Crystal record: In4SiS3 (I4/mmm)

In4SiS3 was derived from Sc4SiS3 (I4/mmm) by replacing Sc by In.

Method
Our DFT code relaxed the cell in r2SCAN, with our DFT code's soft PAW datasets, plane waves to 500 eV, Gaussian smearing of 0.1 eV. A copy was also relaxed with the hybrid HSE06 (our DFT code), PBEsol (our DFT code) and the machine-learned potential PET-OMAD-S.

Computing times, on virtual CPUs of a shared AMD EPYC server
Method | k-points | One run
r2SCAN (our DFT code) | 9×9×9 | 79 s on 1 CPU
r2SCAN (VASP) | 9×9×9 | not given
PBEsol (our DFT code) | 9×9×9 | 57 s on 1 CPU
rMS-RPBEl (VASP) | 9×9×9 | not given
r2SCAN+SOC (our DFT code) | 9×9×9 | 77 s on 2 CPUs
HSE06 (our DFT code) | 7×7×7 | 43 s on 8 CPUs
PET-OMAD-S | n/a | under 1 s on 1 CPU
One run is the wall time to compute the 8-atom cell from scratch, at fixed geometry with those k-points, plus any analysis of its bands, orbitals and charges, which differs between methods.

The formation energy's elemental references include the S8 molecule. HSE06 tends to make a metal's bands too wide and its moments too large, so a GGA is often nearer to measurement. The density of states is a broadened average over interpolated bands, and can be 20% or more from the value at the Fermi level itself.

Structure
data_In4SiS3
_symmetry_space_group_name_H-M 'I4/mmm'
_symmetry_Int_Tables_number 139
_cell_length_a 5.588
_cell_length_b 5.588
_cell_length_c 11.17
_cell_angle_alpha 90
_cell_angle_beta 90
_cell_angle_gamma 90
loop_
_atom_site_label
_atom_site_fract_x
_atom_site_fract_y
_atom_site_fract_z
Si1 0 0 0
S1 0 0 0.5
S2 0 0.5 0.25
In1 0 0.5 0
In2 0 0 0.2444

Stability
At 0 K, PBEsol finds no imaginary vibration at the zone centre.

Properties
Property | r2SCAN | HSE06 | PBEsol | PET-OMAD-S
Formation energy (eV/atom) | −0.415 | −0.304 | −0.331 | −0.317
Volume per atom (Å³) | 21.80 | 21.69 | 21.30 | 21.26
Bulk modulus (GPa) | 71 | 71 | 71 | 66
Density of states at E_F (states/eV per atom) | 0.25 | 0.24 | 0.26 | n/a
Shear modulus (GPa) | 36 | 38 | 36 | 32
Debye temperature from elasticity (K) | 302 | 311 | 301 | 283
Highest phonon at Γ (cm⁻¹) | n/a | 278 | 280 | 281

It has no band gap in r2SCAN, and the states at the Fermi level are mainly In s and S p. It has none in HSE06 either. rMS-RPBEl in the program VASP disagrees on the formation energy, giving −0.163 eV/atom.